Relaxed structures: Co3MgC

In Co3MgC, a fraction x of the Co atoms was replaced by Ni. Every composition used one cell of 10 atoms with 6 of these sites, and the atoms and the lattice relaxed.

Co3MgC (Pm-3m), spin-polarized, relaxed in rVV10 (VASP):
{"group": "Pm-3m", "cell": {"a": 3.792}, "sites": [["C", "1b", 0.5, 0.5, 0.5], ["Co", "3c", 0, 0.5, 0.5], ["Mg", "1a", 0, 0, 0]]}

Co3MgC (Pm-3m), spin-polarized, relaxed in OFR2 (VASP):
{"group": "Pm-3m", "cell": {"a": 3.738}, "sites": [["C", "1b", 0.5, 0.5, 0.5], ["Co", "3c", 0, 0.5, 0.5], ["Mg", "1a", 0, 0, 0]]}

Co2NiMgC (P4/mmm), relaxed in PBEsol (our DFT code):
{"group": "P4/mmm", "cell": {"a": 3.716, "c": 3.78}, "sites": [["C", "1d", 0.5, 0.5, 0.5], ["Co", "2e", 0, 0.5, 0.5], ["Mg", "1a", 0, 0, 0], ["Ni", "1c", 0.5, 0.5, 0]]}

Co2NiMgC (P4/mmm), relaxed in r2SCAN (our DFT code) (doubtful: the cells may be in different spin or electronic states, so their differences needn't come from the stated change):
{"group": "P4/mmm", "cell": {"a": 3.723, "c": 3.795}, "sites": [["C", "1d", 0.5, 0.5, 0.5], ["Co", "2e", 0, 0.5, 0.5], ["Mg", "1a", 0, 0, 0], ["Ni", "1c", 0.5, 0.5, 0]]}

CoNi2MgC (P4/mmm), relaxed in rVV10 (VASP):
{"group": "P4/mmm", "cell": {"a": 3.862, "c": 3.738}, "sites": [["C", "1d", 0.5, 0.5, 0.5], ["Co", "1c", 0.5, 0.5, 0], ["Mg", "1a", 0, 0, 0], ["Ni", "2e", 0, 0.5, 0.5]]}

CoNi2MgC (P4/mmm), relaxed in OFR2 (VASP):
{"group": "P4/mmm", "cell": {"a": 3.801, "c": 3.687}, "sites": [["C", "1d", 0.5, 0.5, 0.5], ["Co", "1c", 0.5, 0.5, 0], ["Mg", "1a", 0, 0, 0], ["Ni", "2e", 0, 0.5, 0.5]]}

CoNi2MgC (P4/mmm), relaxed in HSE06 (our DFT code) (doubtful: the cells may be in different spin or electronic states, so their differences needn't come from the stated change):
{"group": "P4/mmm", "cell": {"a": 3.811, "c": 3.638}, "sites": [["C", "1d", 0.5, 0.5, 0.5], ["Co", "1c", 0.5, 0.5, 0], ["Mg", "1a", 0, 0, 0], ["Ni", "2e", 0, 0.5, 0.5]]}

CoNi5Mg2C2 (I4/mmm), spin-polarized, relaxed in r2SCAN (our DFT code) (doubtful):
{"group": "I4/mmm", "cell": {"a": 5.359, "c": 7.544}, "sites": [["C", "4e", 0, 0, 0.2509], ["Co", "2b", 0, 0, 0.5], ["Mg", "4c", 0, 0.5, 0], ["Ni", "2a", 0, 0, 0], ["Ni", "8f", 0.25, 0.25, 0.25]]}

Ni3MgC (Pm-3m), relaxed in HSE06 (our DFT code) (doubtful: the cells may be in different spin or electronic states, so their differences needn't come from the stated change):
{"group": "Pm-3m", "cell": {"a": 3.776}, "sites": [["C", "1b", 0.5, 0.5, 0.5], ["Mg", "1a", 0, 0, 0], ["Ni", "3c", 0, 0.5, 0.5]]}
